Relaxed structures: Ba2CuO2Te

In Ba2CuO2Te, one Cu atom in 4 was replaced by Fe, In or Bi. All runs used one cell of 24 atoms, in which the atoms and the lattice relaxed.

Fe substituting for Cu in Ba2CuO2Te (P4/mmm), 1 in 4, spin-polarized, relaxed in PBE (VASP):
{"group": "I4/mmm", "cell": {"a": 8.356, "c": 15.883}, "sites": [["Ba", "16m", 0.2493, 0.2493, 0.3859], ["Cu", "2b", 0, 0, 0.5], ["Cu", "4c", 0, 0.5, 0], ["Fe", "2a", 0, 0, 0], ["O", "8i", 0, 0.2263, 0], ["O", "8j", 0, 0.2583, 0.5], ["Te", "4d", 0, 0.5, 0.25], ["Te", "4e", 0, 0, 0.2531]]}

In substituting for Cu in Ba2CuO2Te (P4/mmm), 1 in 4, relaxed in PBE (VASP):
{"group": "I4/mmm", "cell": {"a": 8.508, "c": 15.36}, "sites": [["Ba", "16m", 0.2411, 0.2411, 0.3821], ["Cu", "2b", 0, 0, 0.5], ["Cu", "4c", 0, 0.5, 0], ["In", "2a", 0, 0, 0], ["O", "8i", 0, 0.2603, 0], ["O", "8j", 0, 0.2355, 0.5], ["Te", "4d", 0, 0.5, 0.25], ["Te", "4e", 0, 0, 0.2294]]}

Bi substituting for Cu in Ba2CuO2Te (P4/mmm), 1 in 4, relaxed in PBE (VASP):
{"group": "I4/mmm", "cell": {"a": 8.651, "c": 15.295}, "sites": [["Ba", "16m", 0.2373, 0.2373, 0.3825], ["Bi", "2a", 0, 0, 0], ["Cu", "2b", 0, 0, 0.5], ["Cu", "4c", 0, 0.5, 0], ["O", "8i", 0, 0.273, 0], ["O", "8j", 0, 0.2236, 0.5], ["Te", "4d", 0, 0.5, 0.25], ["Te", "4e", 0, 0, 0.2272]]}
